Relaxed structures: TiMo

Hydrostatic pressure was applied to TiMo. The atoms and the lattice relaxed at each pressure.

TiMo (R-3m), unstable to distortion according to a learned potential, relaxed in r2SCAN (VASP):
{"group": "R-3m", "cell": {"a": 3.039, "c": 12.15}, "sites": [["Mo", "3b", 0, 0, 0.5], ["Ti", "3a", 0, 0, 0]]}

TiMo (R-3m), unstable to distortion according to a learned potential, relaxed in AM05 (VASP):
{"group": "R-3m", "cell": {"a": 2.99, "c": 12.14}, "sites": [["Mo", "3b", 0, 0, 0.5], ["Ti", "3a", 0, 0, 0]]}

TiMo (R-3m), unstable to distortion according to a learned potential, relaxed in PBE (CP2K):
{"group": "R-3m", "cell": {"a": 3.043, "c": 12.256}, "sites": [["Mo", "3b", 0, 0, 0.5], ["Ti", "3a", 0, 0, 0]]}

TiMo (R-3m), at 1.5 GPa, relaxed in r2SCAN (VASP):
{"group": "R-3m", "cell": {"a": 3.03, "c": 12.115}, "sites": [["Mo", "3b", 0, 0, 0.5], ["Ti", "3a", 0, 0, 0]]}

TiMo (R-3m), at 1.5 GPa, relaxed in PBEsol (GPAW):
{"group": "R-3m", "cell": {"a": 2.986, "c": 12.103}, "sites": [["Mo", "3b", 0, 0, 0.5], ["Ti", "3a", 0, 0, 0]]}

TiMo (R-3m), at 1.5 GPa, relaxed in AM05 (VASP):
{"group": "R-3m", "cell": {"a": 2.981, "c": 12.108}, "sites": [["Mo", "3b", 0, 0, 0.5], ["Ti", "3a", 0, 0, 0]]}

TiMo (R-3m), at 1.5 GPa, relaxed in PBE (CP2K):
{"group": "R-3m", "cell": {"a": 3.033, "c": 12.222}, "sites": [["Mo", "3b", 0, 0, 0.5], ["Ti", "3a", 0, 0, 0]]}

TiMo (R-3m), at 3 GPa, relaxed in r2SCAN (VASP):
{"group": "R-3m", "cell": {"a": 3.022, "c": 12.082}, "sites": [["Mo", "3b", 0, 0, 0.5], ["Ti", "3a", 0, 0, 0]]}

TiMo (R-3m), at 3 GPa, relaxed in PBEsol (GPAW):
{"group": "R-3m", "cell": {"a": 2.978, "c": 12.073}, "sites": [["Mo", "3b", 0, 0, 0.5], ["Ti", "3a", 0, 0, 0]]}

TiMo (R-3m), at 3 GPa, relaxed in AM05 (VASP):
{"group": "R-3m", "cell": {"a": 2.973, "c": 12.077}, "sites": [["Mo", "3b", 0, 0, 0.5], ["Ti", "3a", 0, 0, 0]]}

TiMo (R-3m), at 3 GPa, relaxed in PBE (CP2K):
{"group": "R-3m", "cell": {"a": 3.024, "c": 12.189}, "sites": [["Mo", "3b", 0, 0, 0.5], ["Ti", "3a", 0, 0, 0]]}

TiMo (R-3m), at 6 GPa, relaxed in r2SCAN (VASP):
{"group": "R-3m", "cell": {"a": 3.005, "c": 12.019}, "sites": [["Mo", "3b", 0, 0, 0.5], ["Ti", "3a", 0, 0, 0]]}

TiMo (R-3m), at 6 GPa, relaxed in AM05 (VASP):
{"group": "R-3m", "cell": {"a": 2.957, "c": 12.018}, "sites": [["Mo", "3b", 0, 0, 0.5], ["Ti", "3a", 0, 0, 0]]}

TiMo (R-3m), at 6 GPa, relaxed in PBE (CP2K):
{"group": "R-3m", "cell": {"a": 3.007, "c": 12.126}, "sites": [["Mo", "3b", 0, 0, 0.5], ["Ti", "3a", 0, 0, 0]]}
